Relaxed structures: VPt

Superlattices of VPt and VRu were built with (100) interfaces. Each has n planes of Pt and then n of Ru, and n was varied. Each stands free: its atoms and lattice relaxed, so the two kinds of layer share one in-plane lattice. The two pure crystals are given unstrained, in the same structure.

VPt (P4/mmm), relaxed in LAK (VASP):
{"group": "P4/mmm", "cell": {"a": 2.707, "c": 3.923}, "sites": [["Pt", "1d", 0.5, 0.5, 0.5], ["V", "1a", 0, 0, 0]]}

V2RuPt (Pmmm), 1 + 1 superlattice, unstable to distortion according to a learned potential, relaxed in PBEsol (VASP):
{"group": "Pmmm", "cell": {"a": 2.726, "b": 3.633, "c": 5.459}, "sites": [["Pt", "1h", 0.5, 0.5, 0.5], ["Ru", "1f", 0.5, 0.5, 0], ["V", "2q", 0, 0, 0.2387]]}

V2RuPt (Pmmm), 1 + 1 superlattice, unstable to distortion according to a learned potential, relaxed in LDA (GPAW):
{"group": "Pmmm", "cell": {"a": 2.699, "b": 3.62, "c": 5.409}, "sites": [["Pt", "1h", 0.5, 0.5, 0.5], ["Ru", "1f", 0.5, 0.5, 0], ["V", "2q", 0, 0, 0.2385]]}

V2RuPt (Pmmm), 1 + 1 superlattice, unstable to distortion according to a learned potential, relaxed in LAK (VASP):
{"group": "Pmmm", "cell": {"a": 2.791, "b": 3.659, "c": 5.57}, "sites": [["Pt", "1h", 0.5, 0.5, 0.5], ["Ru", "1f", 0.5, 0.5, 0], ["V", "2q", 0, 0, 0.2388]]}

V2RuPt (Pmmm), 2 + 2 superlattice, unstable to distortion according to a learned potential, relaxed in r2SCAN (VASP):
{"group": "Pmmm", "cell": {"a": 2.744, "b": 3.681, "c": 10.94}, "sites": [["Pt", "2t", 0.5, 0.5, 0.3746], ["Ru", "2t", 0.5, 0.5, 0.1248], ["V", "1a", 0, 0, 0], ["V", "1c", 0, 0, 0.5], ["V", "2q", 0, 0, 0.2355]]}

V2RuPt (Pmmm), 2 + 2 superlattice, unstable to distortion according to a learned potential, relaxed in PBEsol (VASP):
{"group": "Pmmm", "cell": {"a": 2.707, "b": 3.689, "c": 10.839}, "sites": [["Pt", "2t", 0.5, 0.5, 0.3744], ["Ru", "2t", 0.5, 0.5, 0.1241], ["V", "1a", 0, 0, 0], ["V", "1c", 0, 0, 0.5], ["V", "2q", 0, 0, 0.2378]]}

V2RuPt (Pmmm), 3 + 3 superlattice, unstable to distortion according to a learned potential, relaxed in r2SCAN (VASP):
{"group": "Pmmm", "cell": {"a": 2.724, "b": 3.713, "c": 16.36}, "sites": [["Pt", "1h", 0.5, 0.5, 0.5], ["Pt", "2t", 0.5, 0.5, 0.3328], ["Ru", "1f", 0.5, 0.5, 0], ["Ru", "2t", 0.5, 0.5, 0.1662], ["V", "2q", 0, 0, 0.082], ["V", "2q", 0, 0, 0.2426], ["V", "2q", 0, 0, 0.4157]]}

V2RuPt (Pmmm), 3 + 3 superlattice, unstable to distortion according to a learned potential, relaxed in PBEsol (VASP):
{"group": "Pmmm", "cell": {"a": 2.699, "b": 3.708, "c": 16.215}, "sites": [["Pt", "1h", 0.5, 0.5, 0.5], ["Pt", "2t", 0.5, 0.5, 0.3326], ["Ru", "1f", 0.5, 0.5, 0], ["Ru", "2t", 0.5, 0.5, 0.1659], ["V", "2q", 0, 0, 0.082], ["V", "2q", 0, 0, 0.2429], ["V", "2q", 0, 0, 0.4156]]}

V2RuPt (Pmmm), 4 + 4 superlattice, relaxed in r2SCAN (VASP):
{"group": "Pmmm", "cell": {"a": 2.721, "b": 3.724, "c": 21.778}, "sites": [["Pt", "2t", 0.5, 0.5, 0.312], ["Pt", "2t", 0.5, 0.5, 0.4375], ["Ru", "2t", 0.5, 0.5, 0.0625], ["Ru", "2t", 0.5, 0.5, 0.1868], ["V", "1a", 0, 0, 0], ["V", "1c", 0, 0, 0.5], ["V", "2q", 0, 0, 0.1224], ["V", "2q", 0, 0, 0.2434], ["V", "2q", 0, 0, 0.3749]]}

V2RuPt (Pmmm), 4 + 4 superlattice, relaxed in PBEsol (VASP):
{"group": "Pmmm", "cell": {"a": 2.695, "b": 3.716, "c": 21.597}, "sites": [["Pt", "2t", 0.5, 0.5, 0.3118], ["Pt", "2t", 0.5, 0.5, 0.4375], ["Ru", "2t", 0.5, 0.5, 0.0625], ["Ru", "2t", 0.5, 0.5, 0.1866], ["V", "1a", 0, 0, 0], ["V", "1c", 0, 0, 0.5], ["V", "2q", 0, 0, 0.1228], ["V", "2q", 0, 0, 0.2439], ["V", "2q", 0, 0, 0.3745]]}

VRu (Pm-3m), relaxed in LAK (VASP):
{"group": "Pm-3m", "cell": {"a": 3.022}, "sites": [["Ru", "1b", 0.5, 0.5, 0.5], ["V", "1a", 0, 0, 0]]}
